Relaxed structures: ZrSi2O6

A uniaxial stress strained ZrSi2O6 along [010]. Positive strain is tensile. Indices refer to the conventional cell of the ordered crystal (C222). The atoms and the rest of the lattice relaxed, so that the only stress is the imposed one.

ZrSi2O6 (C222), -1% uniaxial strain along [010], relaxed in PBEsol (VASP):
{"group": "C222", "cell": {"a": 5.194, "b": 9.82, "c": 6.046}, "sites": [["O", "4g", 0, 0.2237, 0], ["O", "8l", 0.2067, 0.3831, 0.6899], ["Si", "4k", 0.25, 0.25, 0.8454], ["Zr", "2c", 0, 0.5, 0.5]]}

ZrSi2O6 (C222), -2% uniaxial strain along [010], relaxed in PBEsol (VASP):
{"group": "C222", "cell": {"a": 5.201, "b": 9.721, "c": 6.079}, "sites": [["O", "4g", 0, 0.2241, 0], ["O", "8l", 0.2077, 0.384, 0.6907], ["Si", "4k", 0.25, 0.25, 0.8463], ["Zr", "2c", 0, 0.5, 0.5]]}

ZrSi2O6 (C222), -3% uniaxial strain along [010], relaxed in PBEsol (VASP):
{"group": "C222", "cell": {"a": 5.208, "b": 9.622, "c": 6.111}, "sites": [["O", "4g", 0, 0.2245, 0], ["O", "8l", 0.2088, 0.3849, 0.6916], ["Si", "4k", 0.25, 0.25, 0.8473], ["Zr", "2c", 0, 0.5, 0.5]]}

ZrSi2O6 (C222), -3% uniaxial strain along [010], other dimensions held, relaxed in PBEsol (VASP):
{"group": "C222", "cell": {"a": 5.188, "b": 9.622, "c": 6.011}, "sites": [["O", "4g", 0, 0.226, 0], ["O", "8l", 0.2147, 0.3857, 0.6895], ["Si", "4k", 0.25, 0.25, 0.8455], ["Zr", "2c", 0, 0.5, 0.5]]}
